Relaxed structures: SnGeO4

Biaxial strain was applied to SnGeO4 in the (001) plane. Positive strain is tensile. Indices refer to the conventional cell of the ordered crystal (P21/c). On the tetragonal axes of the simpler crystal in which Ge and Sn aren't told apart, (001) is of the type {101}. The atoms and the rest of the lattice relaxed, so that the only stress is the imposed one.

SnGeO4 (P21/c), -0.5% biaxial strain in the (001) plane, relaxed in PBE (VASP):
{"group": "P2_1/c", "cell": {"a": 5.513, "b": 4.67, "c": 5.567, "beta": 112.23}, "sites": [["Ge", "2d", 0.5, 0, 0.5], ["O", "4e", 0.1657, 0.6704, 0.8681], ["O", "4e", 0.3619, 0.2074, 0.1711], ["Sn", "2a", 0, 0, 0]]}

SnGeO4 (P21/c), +0.5% biaxial strain in the (001) plane, relaxed in PBE (VASP):
{"group": "P2_1/c", "cell": {"a": 5.569, "b": 4.717, "c": 5.546, "beta": 112.7}, "sites": [["Ge", "2d", 0.5, 0, 0.5], ["O", "4e", 0.1667, 0.6708, 0.8692], ["O", "4e", 0.3613, 0.2055, 0.1713], ["Sn", "2a", 0, 0, 0]]}

SnGeO4 (P21/c), +1% biaxial strain in the (001) plane, relaxed in PBE (VASP):
{"group": "P2_1/c", "cell": {"a": 5.596, "b": 4.74, "c": 5.538, "beta": 112.94}, "sites": [["Ge", "2d", 0.5, 0, 0.5], ["O", "4e", 0.1672, 0.6709, 0.8698], ["O", "4e", 0.361, 0.2043, 0.1713], ["Sn", "2a", 0, 0, 0]]}

SnGeO4 (P21/c), +1% biaxial strain in the (001) plane, other dimensions held, relaxed in PBE (VASP):
{"group": "P2_1/c", "cell": {"a": 5.596, "b": 4.74, "c": 5.564, "beta": 112.66}, "sites": [["Ge", "2d", 0.5, 0, 0.5], ["O", "4e", 0.1672, 0.671, 0.8689], ["O", "4e", 0.3608, 0.2048, 0.1715], ["Sn", "2a", 0, 0, 0]]}
